Mo2TaC2N (P-3m1)

This crystal was derived from Hf2TaC2N (P-3m1; itself made from HfC by substitution) by replacing Hf by Mo.

Method
The geometry is from PBEsol (420 eV cutoff) under symmetry constraints. Values from the machine-learned potential SevenNet-l3i5 follow a separate relaxation.

Computing times, on virtual CPUs of a shared Intel Xeon (Granite Rapids) server
Method | k-points | One run
PBEsol | 14×14×5 | 28 s on 1 CPU
r2SCAN | 14×14×5 | 29 s on 1 CPU
SevenNet-l3i5 | n/a | under 1 s on 1 CPU
One run is the wall time to compute the 6-atom cell from scratch, at fixed geometry with those k-points, plus any analysis of its bands, orbitals and charges, which differs between methods.

A machine-learned potential finds that this structure, once disturbed, distorts and gains at least 56 meV per atom. The formation energy's elemental references include diamond-cubic C. The plasma energy is the unscreened one, from the bands' slopes on the Fermi surface, which was sampled on a fine grid of its own, and not on the k-mesh. It is not the plasmon's energy, which is shifted by transitions between bands. Among metals that have been measured, Drude fits to optical data mostly come within 10% of such values for simple and noble metals. They are up to about 40% lower for transition metals and their compounds, and lower still for strongly correlated ones. The mean over directions is a root mean square, and can be far from the value in any one direction: here the values in the basal plane and along c differ by a factor of up to 1.6. Spin-orbit coupling can matter with Ta: in tests on metals with 5d elements, it lowered the plasma energy by 5% typically and 17% at most. The product ρλ of resistivity and mean free path follows from the Fermi surface alone, which was sampled on a fine grid of its own, and not on the k-mesh. It assumes one mean free path λ for all electrons, and gives neither ρ nor λ by itself. The smaller it is, the less resistivity a thin film's or wire's surfaces add. As a guide to real films it is rough: among metals that have been measured, fits to resistivity against thickness match it for some, and are larger for most, at times tenfold. The mean over directions is a harmonic one, and can be far from the value in any one direction: here the values in the basal plane and along c differ by a factor of up to 2.5. Spin-orbit coupling can matter with Ta: in tests on W and Pt, it raised ρλ by 10 to 25%.

Properties
Property | Method and value
Formation energy (eV/atom) | PBEsol gives −0.301, SevenNet-l3i5 gives −0.193
Volume per atom (Å³) | PBEsol gives 10.37, SevenNet-l3i5 gives 10.79
Drude plasma energy (mean over directions), in eV | PBEsol gives 6.01
Resistivity times mean free path, ρλ (mean over directions), in 10⁻¹⁶ Ω m² | PBEsol gives 7.77

It has no band gap in PBEsol, and the states at the Fermi level are mainly Mo d.

Stability
At 0 K, PBEsol finds no imaginary vibration at the zone centre, though SevenNet-l3i5 finds it unstable, with imaginary vibration at the zone centre (down to 228i cm⁻¹).

Structure
data_Mo2TaC2N
_symmetry_space_group_name_H-M 'P-3m1'
_symmetry_Int_Tables_number 164
_cell_length_a 3.052
_cell_length_b 3.052
_cell_length_c 7.71
_cell_angle_alpha 90
_cell_angle_beta 90
_cell_angle_gamma 120
loop_
_atom_site_label
_atom_site_fract_x
_atom_site_fract_y
_atom_site_fract_z
C1 0.3333 0.6667 0.1679
N1 0 0 0.5
Mo1 0.6667 0.3333 0.3229
Ta1 0 0 0